Crystal record: Ti3Pt2NiGe3 (Imm2)

The starting structure is that of TiPtGe (F-43m), with 1/3 of the Pt replaced by Ni in one ordered arrangement.

How was it computed?
Structure relaxed by r2SCAN in our DFT code. Also run on that structure: the hybrid HSE06 (our DFT code). Relaxed separately: PBEsol (our DFT code) and the machine-learned potential MACE-MPA-0.

Computing times, on virtual CPUs of a shared AMD EPYC server
Method | k-points | One run
r2SCAN (our DFT code) | 7×7×7 | 1.8 min on 1 CPU
r2SCAN (VASP) | 7×7×7 | not given
PBEsol (our DFT code) | 7×7×7 | 73 s on 1 CPU
r2SCAN (our DFT code, second run) | 7×7×7 | 63 s on 1 CPU
HSE06 (our DFT code) | 4×4×4 | 65 s on 2 CPUs
MACE-MPA-0 | n/a | under 1 s on 1 CPU
One run is the wall time to compute the 9-atom cell from scratch, at fixed geometry with those k-points, plus any analysis of its bands, orbitals and charges, which differs between methods.

The properties listed below are for a state with no moment on Ni. Spin-orbit coupling is left out of the properties listed below, though the crystal holds Pt.

Where are the atoms?
The crystal is orthorhombic (Imm2). Its primitive cell in POSCAR format:
Ti3Pt2NiGe3
1.0
-4.1236 0 0
0 0 -5.8744
2.0618 -6.1858 -2.9372
Ti Ni Ge Pt
3 1 3 2
Direct
0.1624 0.8299 0.3247
0.5 0.5142 0
0.8376 0.1546 0.6753
0 0.7508 0
0.1611 0.3466 0.3223
0.5 0.9859 0
0.8389 0.6689 0.6777
0.6656 0.084 0.3312
0.3344 0.4151 0.6688

What does the calculation predict?
Band gap (eV): r2SCAN gives 0.83, HSE06 gives 1.07, PBEsol gives 0.76
Formation energy (eV/atom): r2SCAN gives −0.886, PBEsol gives −0.830, MACE-MPA-0 gives −0.765
Volume per atom (Å³): r2SCAN gives 16.65, PBEsol gives 16.42, MACE-MPA-0 gives 17.17
Bulk modulus (GPa): PBEsol gives 164, MACE-MPA-0 gives 153
Harmonic-mean electron mass (m_e): r2SCAN gives 1.483
Harmonic-mean hole mass (m_e): r2SCAN gives 0.75

In r2SCAN the gap is indirect; the valence edge is mainly Ti d.

What is known of its stability?
At 0 K, PBEsol finds no imaginary vibration at the zone centre.